Computed properties of Cu3AlGa2Te6 (P31m)

This crystal was derived from CuGaTe2 (P3m1) by replacing 33.3% of the Ga by Al in an ordered pattern.

r2SCAN: meta-GGA DFT (our DFT code), gave the structure
PBEsol: plane-wave DFT (our DFT code), relaxed for itself
PET-OMat-S: machine-learned potential, relaxed for itself
PBEsol+D3(BJ): plane-wave DFT (VASP), relaxed for itself

Computing times, on virtual CPUs of a shared AMD EPYC server
Method | k-points | One run
r2SCAN (our DFT code) | 5×5×5 | 1.9 min on 1 CPU
PBEsol (our DFT code) | 5×5×5 | 78 s on 1 CPU
PBEsol+D3(BJ) (VASP) | 5×5×5 | not given
SCAN (VASP) | 5×5×5 | not given
OFR2 (VASP) | 5×5×5 | not given
HSE06 (VASP) | 3×3×3 | not given
PET-OMat-S | n/a | under 1 s on 1 CPU
One run is the wall time to compute the 12-atom cell from scratch, at fixed geometry with those k-points, plus any analysis of its bands, orbitals and charges, which differs between methods.

The density of states is a broadened average over interpolated bands, and can be 20% or more from the value at the Fermi level itself.

Property | Method and value
Formation energy (eV/atom) | r2SCAN gives −0.293, PBEsol gives −0.185, PET-OMat-S gives −0.248, PBEsol+D3(BJ) gives −0.103
Volume per atom (Å³) | r2SCAN gives 27.59, PBEsol gives 26.95, PET-OMat-S gives 28.36, PBEsol+D3(BJ) gives 26.01
Bulk modulus (GPa) | r2SCAN gives 52, PBEsol gives 54, PET-OMat-S gives 45
Density of states within 0.4 eV of E_F (states/eV per atom) | r2SCAN gives 0.22, PBEsol gives 0.25, PBEsol+D3(BJ) gives 0.23
Shear modulus (GPa) | r2SCAN gives 21, PBEsol gives 18, PET-OMat-S gives 18
Debye temperature from elasticity (K) | r2SCAN gives 214, PBEsol gives 196, PET-OMat-S gives 201

It has no band gap in r2SCAN. rMGGAC in the program VASP has no result, as it failed a test of convergence.

At 0 K, PBEsol finds no imaginary vibration at the zone centre.

Trigonal, P31m (No. 157), with a = 7.384 Å, c = 7.011 Å
Cu 3c (0, 0.3333, 0.999)
Al 1a (0, 0, 0.457)
Ga 2b (1/3, 2/3, 0.451)
Te 3c (0, 0.3321, 0.622), 1a (0, 0, 0.093), 2b (1/3, 2/3, 0.086)